Trigonal CsKH2 from first principles

This crystal was built from CsRbH2 (R3m) by replacing Rb by K.

How was it computed?
r2SCAN: meta-GGA DFT (our DFT code), gave the structure
HSE06: hybrid DFT (our DFT code), relaxed for itself
PBEsol: plane-wave DFT (VASP), relaxed for itself

Computing times, on virtual CPUs of a shared AMD EPYC server
Method | k-points | One run
r2SCAN (our DFT code) | 8×8×8 | 30 s on 1 CPU
PBEsol (VASP) | 8×8×8 | not given
SCAN (GPAW) | 8×8×8 | not given
mBEEF (VASP) | 8×8×8 | not given
B3LYP (VASP) | 4×4×4 | not given
HSE06 (our DFT code) | 4×4×4 | 25 s on 1 CPU
RPA@r2SCAN (VASP) | n/a | not given
One run is the wall time to compute the 4-atom cell from scratch, at fixed geometry with those k-points, plus any analysis of its bands, orbitals and charges, which differs between methods. Semilocal runs correct the energies, forces and stresses of B3LYP (VASP) and HSE06 (our DFT code) for a coarse k-mesh, and a single run's time leaves them out. The RPA's time for a cell covers about twenty starts of its program, on the primitive cell and several k-meshes, which count as one run.

The HSE06 k-mesh is coarse, which can put its gap about 0.05 eV off.

Where are the atoms?
data_CsKH2
_symmetry_space_group_name_H-M 'R3m'
_symmetry_Int_Tables_number 160
_cell_length_a 4.138
_cell_length_b 4.138
_cell_length_c 21.755
_cell_angle_alpha 90
_cell_angle_beta 90
_cell_angle_gamma 120
loop_
_atom_site_label
_atom_site_fract_x
_atom_site_fract_y
_atom_site_fract_z
H1 0 0 0.5764
H2 0 0 0.7601
K1 0 0 0.1693
Cs1 0 0 0.0002

Cs has 6 H at 3.10 to 3.13 Å; K has 6 H at 2.88 to 2.90 Å.

What is known of its stability?
At 0 K, r2SCAN finds no imaginary vibration at the zone centre. The RPA's numerical error is about 5 meV per atom in a crystal with a clear gap and 15 in one without, or at times three times that, so it doesn't resolve smaller differences. In RPA@r2SCAN (VASP), at the r2SCAN geometry, this crystal's formation energy from the elements is −0.255 eV/atom.

What does the calculation predict?
Property | Method and value
Band gap (eV) | r2SCAN gives 3.15, HSE06 gives 3.68, PBEsol gives 2.50
Formation energy (eV/atom) | r2SCAN gives −0.250, HSE06 gives −0.170, PBEsol gives −0.183
Volume per atom (Å³) | r2SCAN gives 26.88, HSE06 gives 27.27, PBEsol gives 25.71
Mean static permittivity | r2SCAN gives 7.6, PBEsol gives 8.1
Bulk modulus (GPa) | HSE06 gives 12, PBEsol gives 12
Harmonic-mean electron mass (m_e) | r2SCAN gives 0.473, HSE06 gives 0.460, PBEsol gives 0.438

In r2SCAN the gap is direct; the valence edge is mainly H s; the conduction edge is mainly Cs s and K s. The cohesive energies that follow leave out zero-point motion and spin-orbit coupling. Auxiliary-field quantum Monte Carlo (AFQMC, in our DFT code with VASP) gives a cohesive energy of 1.81 ± 0.05 eV/atom at the r2SCAN geometry, while PBEsol gives 1.77, r2SCAN gives 1.80, Hartree-Fock gives 1.19 and the RPA on Hartree-Fock's orbitals gives 1.70.